Computed properties of CaHgF4 (P4/mmm)

CaHgF4 was derived from CaF2 (Fm-3m) by making a 1 + 1 superlattice of Ca and Hg (001) planes.

How was it computed?
We optimised the atoms and lattice with plane-wave r2SCAN in VASP, keeping the symmetry. We then ran the hybrid HSE06 (Quantum ESPRESSO) on the result.

Computing times, on virtual CPUs of a shared Intel Xeon server
Method | k-points | One run
r2SCAN (VASP) | 6×6×5 | not given
TASK (GPAW) | 6×6×5 | 56 s on 2 CPUs
GLLB-SC (GPAW) | 6×6×5 | 51 s on 2 CPUs
DSH (VASP) | 4×4×3 | not given
HSE06 (Quantum ESPRESSO) | 4×4×3 | not given
RPA@r2SCAN (VASP) | n/a | not given
One run is the wall time to compute the 6-atom cell from scratch, at fixed geometry with those k-points, plus any analysis of its bands, orbitals and charges, which differs between methods. One run of DSH (VASP) leaves out the run for its permittivity. The RPA's time for a cell covers about twenty starts of its program, on the primitive cell and several k-meshes, which count as one run.

Spin-orbit coupling is left out of the properties listed below, though the crystal holds Hg. For the thermal conductivity, force constants were fitted to randomly displaced supercells, with k-meshes of their own, for the phonons' Boltzmann equation with three-phonon, four-phonon and isotope scattering. The crystal is perfect, ordered and at its 0 K volume, and conduction and scattering by electrons are left out. With r2SCAN or PBEsol, half of about 90 measured crystals came within a fifth and nine in ten within a factor of 2, not counting the softest and most anharmonic, for which no value is given. Heat that tunnels between modes is added, by Wigner's formula. Where no program gave Born charges under r2SCAN, PBEsol's were used, which in eleven tests changed a value by up to 4%. Where vibrations are sensitive to thermal motion, as here, PBEsol has typically come out a sixth too low. A random alloy can conduct several times less than an ordered one, and tens of times less if its masses differ widely. A learned potential lacks long-range dipole forces, and is typically 10 to 25% from DFT.

What does the calculation predict?
Property | Method and value
Band gap (eV) | r2SCAN gives 3.00, HSE06 gives 4.22
Formation energy (eV/atom) | r2SCAN gives −2.934
Volume per atom (Å³) | r2SCAN gives 13.96
Mean lattice thermal conductivity at 300 K (W/(m K)) | r2SCAN gives 3.27

In r2SCAN the gap is nearly direct in this ordered cell; the valence edge is mainly F p and Hg d; the conduction edge is mainly Hg s. The hybrid DSH in the program VASP disagrees on the band gap, giving 6.95 eV.

What is known of its stability?
At 0 K, r2SCAN finds no imaginary vibration at the zone centre. The RPA's numerical error is about 5 meV per atom in a crystal with a clear gap and 15 in one without, or at times three times that, so it doesn't resolve smaller differences. In RPA@r2SCAN (VASP), at the r2SCAN geometry, this crystal's formation energy from the elements is −2.836 eV/atom.

Where are the atoms?
The crystal is tetragonal (P4/mmm). Its primitive cell in JSON:
{"lattice_angstrom": [[0.0, -3.8942, 0.0], [-3.8942, 0.0, 0.0], [0.0, 0.0, -5.5253]], "species": ["F", "F", "F", "F", "Hg", "Ca"], "fractional": [[0.0, 0.5, 0.7432], [0.5, 0.0, 0.2568], [0.5, 0.0, 0.7432], [0.0, 0.5, 0.2568], [0.0, 0.0, 0.0], [0.5, 0.5, 0.5]]}